Relaxed structures: TaPd

In TaPd, one Pd atom in 16 was replaced by Al, Mo or Bi. All runs used one cell of 32 atoms, in which the atoms and the lattice relaxed.

Al substituting for Pd in TaPd (P4/nmm), 1 in 16, relaxed in r2SCAN:
{"group": "I4mm", "cell": {"a": 9.306, "c": 12.125}, "sites": [["Al", "2a", 0, 0, 0.4344], ["Pd", "2a", 0, 0, 0.9409], ["Pd", "4b", 0, 0.5, 0.4347], ["Pd", "8c", 0.2495, 0.2495, 0.941], ["Pd", "8d", 0, 0.2366, 0.3147], ["Pd", "8d", 0, 0.2459, 0.8083], ["Ta", "2a", 0, 0, 0.1876], ["Ta", "2a", 0, 0, 0.6863], ["Ta", "4b", 0, 0.5, 0.2011], ["Ta", "8c", 0.2487, 0.2487, 0.1992], ["Ta", "8d", 0, 0.2511, 0.0515], ["Ta", "8d", 0, 0.2563, 0.5551]]}

Al substituting for Pd in TaPd (P4/nmm), 1 in 16, relaxed in PBEsol:
{"group": "I4mm", "cell": {"a": 9.281, "c": 11.99}, "sites": [["Al", "2a", 0, 0, 0.4345], ["Pd", "2a", 0, 0, 0.9405], ["Pd", "4b", 0, 0.5, 0.4343], ["Pd", "8c", 0.2495, 0.2495, 0.9406], ["Pd", "8d", 0, 0.2367, 0.315], ["Pd", "8d", 0, 0.2458, 0.8088], ["Ta", "2a", 0, 0, 0.1869], ["Ta", "2a", 0, 0, 0.687], ["Ta", "4b", 0, 0.5, 0.2012], ["Ta", "8c", 0.2486, 0.2486, 0.1989], ["Ta", "8d", 0, 0.2514, 0.0514], ["Ta", "8d", 0, 0.2564, 0.5554]]}

Mo substituting for Pd in TaPd (P4/nmm), 1 in 16, relaxed in r2SCAN:
{"group": "I4mm", "cell": {"a": 9.264, "c": 12.257}, "sites": [["Mo", "2a", 0, 0, 0.4438], ["Pd", "2a", 0, 0, 0.9384], ["Pd", "4b", 0, 0.5, 0.4415], ["Pd", "8c", 0.2494, 0.2494, 0.4403], ["Pd", "8d", 0, 0.2499, 0.3095], ["Pd", "8d", 0, 0.2514, 0.8093], ["Ta", "2a", 0, 0, 0.1904], ["Ta", "2a", 0, 0, 0.6985], ["Ta", "4b", 0, 0.5, 0.1943], ["Ta", "8c", 0.2473, 0.2473, 0.1983], ["Ta", "8d", 0, 0.2458, 0.5555], ["Ta", "8d", 0, 0.2507, 0.0515]]}

Mo substituting for Pd in TaPd (P4/nmm), 1 in 16, relaxed in PBEsol:
{"group": "I4mm", "cell": {"a": 9.247, "c": 12.086}, "sites": [["Mo", "2a", 0, 0, 0.4435], ["Pd", "2a", 0, 0, 0.938], ["Pd", "4b", 0, 0.5, 0.4412], ["Pd", "8c", 0.2491, 0.2491, 0.4399], ["Pd", "8d", 0, 0.251, 0.3097], ["Pd", "8d", 0, 0.2513, 0.8098], ["Ta", "2a", 0, 0, 0.1921], ["Ta", "2a", 0, 0, 0.698], ["Ta", "4b", 0, 0.5, 0.1939], ["Ta", "8c", 0.2474, 0.2474, 0.1982], ["Ta", "8d", 0, 0.2462, 0.5554], ["Ta", "8d", 0, 0.2503, 0.0515]]}

Bi substituting for Pd in TaPd (P4/nmm), 1 in 16, relaxed in r2SCAN:
{"group": "I4mm", "cell": {"a": 9.373, "c": 12.176}, "sites": [["Bi", "2a", 0, 0, 0.4352], ["Pd", "2a", 0, 0, 0.9385], ["Pd", "4b", 0, 0.5, 0.4386], ["Pd", "8c", 0.2465, 0.2465, 0.9401], ["Pd", "8d", 0, 0.2486, 0.8092], ["Pd", "8d", 0, 0.2535, 0.309], ["Ta", "2a", 0, 0, 0.186], ["Ta", "2a", 0, 0, 0.6977], ["Ta", "4b", 0, 0.5, 0.2], ["Ta", "8c", 0.25, 0.25, 0.6974], ["Ta", "8d", 0, 0.2494, 0.0511], ["Ta", "8d", 0, 0.263, 0.5595]]}

Bi substituting for Pd in TaPd (P4/nmm), 1 in 16, relaxed in PBEsol:
{"group": "I4mm", "cell": {"a": 9.347, "c": 12.031}, "sites": [["Bi", "2a", 0, 0, 0.4343], ["Pd", "2a", 0, 0, 0.9381], ["Pd", "4b", 0, 0.5, 0.4382], ["Pd", "8c", 0.2469, 0.2469, 0.9396], ["Pd", "8d", 0, 0.2487, 0.8098], ["Pd", "8d", 0, 0.2537, 0.3096], ["Ta", "2a", 0, 0, 0.1856], ["Ta", "2a", 0, 0, 0.6978], ["Ta", "4b", 0, 0.5, 0.1999], ["Ta", "8c", 0.2499, 0.2499, 0.1975], ["Ta", "8d", 0, 0.2496, 0.0511], ["Ta", "8d", 0, 0.2624, 0.5593]]}
